Relaxed structures: InBNP

In InBNP, every In atom was replaced by Al or Ga. Each began in the structure of InBNP, and the atoms and the lattice relaxed within its symmetry.

InBNP (P3m1), relaxed in LDA (GPAW):
{"group": "P3m1", "cell": {"a": 3.307, "c": 5.629}, "sites": [["B", "1a", 0, 0, 0.5456], ["In", "1c", "2/3", "1/3", 0.9784], ["N", "1a", 0, 0, 0.8163], ["P", "1c", "2/3", "1/3", 0.4196]]}

InBNP (P3m1), relaxed in optB88-vdW (SIESTA):
{"group": "P3m1", "cell": {"a": 3.399, "c": 5.765}, "sites": [["B", "1a", 0, 0, 0.5454], ["In", "1c", "2/3", "1/3", 0.9786], ["N", "1a", 0, 0, 0.8152], ["P", "1c", "2/3", "1/3", 0.4207]]}

AlBNP (P3m1), relaxed in LDA (GPAW):
{"group": "P3m1", "cell": {"a": 3.134, "c": 5.275}, "sites": [["Al", "1c", "2/3", "1/3", 0.9552], ["B", "1a", 0, 0, 0.5493], ["N", "1a", 0, 0, 0.8489], ["P", "1c", "2/3", "1/3", 0.4066]]}

AlBNP (P3m1), relaxed in optB88-vdW (SIESTA):
{"group": "P3m1", "cell": {"a": 3.193, "c": 5.357}, "sites": [["Al", "1c", "2/3", "1/3", 0.9558], ["B", "1a", 0, 0, 0.5479], ["N", "1a", 0, 0, 0.8504], ["P", "1c", "2/3", "1/3", 0.4059]]}

GaBNP (P3m1), relaxed in LDA (GPAW):
{"group": "P3m1", "cell": {"a": 3.172, "c": 5.342}, "sites": [["B", "1a", 0, 0, 0.5445], ["Ga", "1c", "2/3", "1/3", 0.9708], ["N", "1a", 0, 0, 0.8359], ["P", "1c", "2/3", "1/3", 0.4088]]}

GaBNP (P3m1), relaxed in optB88-vdW (SIESTA):
{"group": "P3m1", "cell": {"a": 3.228, "c": 5.422}, "sites": [["B", "1a", 0, 0, 0.5436], ["Ga", "1c", "2/3", "1/3", 0.9703], ["N", "1a", 0, 0, 0.8381], ["P", "1c", "2/3", "1/3", 0.408]]}

GaBNP (P3m1), held on the lattice of InBNP, relaxed in PBEsol (VASP):
{"group": "P3m1", "cell": {"a": 3.34, "c": 5.677}, "sites": [["B", "1a", 0, 0, 0.5489], ["Ga", "1c", "2/3", "1/3", 0.963], ["N", "1a", 0, 0, 0.8347], ["P", "1c", "2/3", "1/3", 0.4134]]}

GaBNP (P3m1), held on the lattice of InBNP, relaxed in LDA (GPAW):
{"group": "P3m1", "cell": {"a": 3.307, "c": 5.629}, "sites": [["B", "1a", 0, 0, 0.5488], ["Ga", "1c", "2/3", "1/3", 0.9648], ["N", "1a", 0, 0, 0.8331], ["P", "1c", "2/3", "1/3", 0.4133]]}

GaBNP (P3m1), held on the lattice of InBNP, relaxed in optB88-vdW (SIESTA):
{"group": "P3m1", "cell": {"a": 3.399, "c": 5.765}, "sites": [["B", "1a", 0, 0, 0.548], ["Ga", "1c", "2/3", "1/3", 0.9649], ["N", "1a", 0, 0, 0.8329], ["P", "1c", "2/3", "1/3", 0.4142]]}
